Relaxed structures: PbCd2Hg2Se5

One point defect at a time was put into PbCd2Hg2Se5: Hg-on-Se antisite (next to 3 Cd and 1 Hg); Se vacancy (next to 1 Cd, 1 Hg and 2 Pb); Cd vacancy (site 2 of 2). The perfect cell has 30 atoms. Its lattice was held, and the atoms relaxed.

PbCd2Hg2Se5 (P1), relaxed in PBEsol:
30
Lattice="-1.6917 -4.3599 5.9354 -1.6917 8.7199 5.9354 -10.0324 2.18 -5.8667" pbc="T T T"
Se -8.039 2.177 -3.718
Cd -8.549 4.357 -2.324
Se -11.15 0.006 -1.734
Se -11.15 4.366 -1.734
Hg -4.515 0.003 -1.122
Se -6.997 -0.002 -0.188
Se -6.997 4.358 -0.188
Se -2.836 -0.003 0.927
Cd -7.263 -2.182 1.289
Cd -7.263 2.178 1.289
Cd -7.263 6.538 1.289
Se -9.731 2.177 2.217
Se -9.731 6.537 2.217
Hg -3.201 -2.183 2.369
Hg -3.201 2.177 2.369
Se -5.651 -2.179 3.375
Se -5.651 2.181 3.375
Se -5.651 6.541 3.375
Cd -10.241 4.357 3.611
Cd -10.241 8.717 3.611
Se -12.842 4.366 4.201
Hg -6.207 0.003 4.813
Hg -6.207 4.363 4.813
Se -8.689 4.358 5.747
Pb -1.687 0.006 5.923
Pb -1.687 4.366 5.923
Se -4.528 -0.003 6.862
Se -4.528 4.357 6.862
Hg -4.893 2.177 8.304
Pb -3.379 4.366 11.858

A neutral Hg-on-Se antisite (next to 3 Cd and 1 Hg) in PbCd2Hg2Se5 (P1), 30-atom cell, relaxed in PBEsol:
30
Lattice="-1.6917 -4.3599 5.9354 -1.6917 8.7199 5.9354 -10.0324 2.18 -5.8667" pbc="T T T"
Se -8.043 1.997 -3.808
Cd -9.085 3.977 -2.512
Se -11.153 0.045 -1.827
Hg -4.25 0.219 -1.214
Se -6.855 -0.092 -0.313
Pb -11.524 2.151 0.114
Hg -8.046 4.01 0.127
Pb -11.606 6.611 0.058
Se -2.749 0.02 0.944
Cd -7.159 -2.13 1.374
Cd -6.934 6.736 1.362
Cd -7.338 1.592 1.588
Hg -3.305 2.388 2.02
Se -9.45 6.365 2.146
Hg -3.436 -2.171 2.324
Se -9.701 1.859 2.643
Se -5.56 2.17 3.357
Se -5.307 6.669 3.392
Se -5.712 -1.837 3.526
Cd -10.241 8.53 3.578
Cd -10.081 4.276 3.684
Se -1.489 2.185 4.134
Se -12.7 4.343 4.093
Hg -6.032 4.433 4.624
Hg -7.007 0.836 5.581
Se -8.485 4.492 5.752
Se -4.365 0.046 6.455
Se -4.423 4.468 6.791
Hg -4.611 2.124 8.035
Pb -3.354 4.346 11.714

A neutral Se vacancy (next to 1 Cd, 1 Hg and 2 Pb) in PbCd2Hg2Se5 (P1), 30-atom cell, relaxed in PBEsol:
29
Lattice="-1.6917 -4.3599 5.9354 -1.6917 8.7199 5.9354 -10.0324 2.18 -5.8667" pbc="T T T"
Se -8.167 2.132 -3.729
Cd -8.48 4.394 -2.443
Cd -8.744 0.024 -2.196
Hg -4.392 -0.042 -1.071
Se -7 -0.011 -0.205
Se -7.039 4.392 -0.23
Pb -0.211 -0.039 0.039
Se -2.931 0.266 1.133
Cd -7.333 -2.19 1.278
Cd -7.322 2.185 1.299
Cd -7.451 6.555 1.303
Se -9.938 2.232 2.056
Se -10.029 6.563 2.193
Hg -3.22 -2.055 2.287
Hg -1.365 2.234 2.898
Se -5.533 2.177 3.237
Se -5.681 6.521 3.309
Se -5.69 -2.204 3.352
Cd -10.419 4.332 3.656
Se -1.297 6.331 4.29
Se -1.317 -2.036 4.36
Hg -6.126 0.102 4.723
Hg -6.205 4.218 4.708
Pb -1.849 0.378 5.735
Se -8.725 4.35 5.707
Pb -1.781 3.998 5.796
Se -4.406 -0.206 6.858
Se -4.439 4.392 6.86
Hg -4.888 2.046 8.131

A neutral Cd vacancy (site 2 of 2) in PbCd2Hg2Se5 (P1), 30-atom cell, relaxed in PBEsol:
29
Lattice="-1.6917 -4.3599 5.9354 -1.6917 8.7199 5.9354 -10.0324 2.18 -5.8667" pbc="T T T"
Se -8.169 2.351 -3.627
Cd -8.511 0.114 -2.343
Se -11.108 4.232 -1.707
Se -11.21 0.075 -1.566
Hg -4.475 0.001 -1.123
Se -7.04 4.408 -0.366
Se -6.969 -0.001 -0.184
Pb -11.655 2.24 0.076
Pb -11.684 6.455 0.076
Pb -11.665 10.831 0.142
Se -2.774 0.053 0.955
Cd -7.377 2.304 1.145
Cd -7.228 6.454 1.241
Cd -7.467 -2.205 1.269
Se -9.879 2.046 2.142
Se -9.722 6.576 2.244
Hg -3.273 -2.121 2.363
Hg -3.212 2.139 2.623
Se -5.718 -2.171 3.33
Se -5.734 2.215 3.31
Se -5.577 6.538 3.335
Cd -10.187 4.293 3.509
Se -12.792 4.263 4.233
Hg -6.245 0.012 4.837
Hg -6.189 4.393 4.829
Se -8.69 4.342 5.714
Se -4.312 -0.075 6.809
Se -4.48 4.39 6.897
Hg -4.789 2.145 8.294
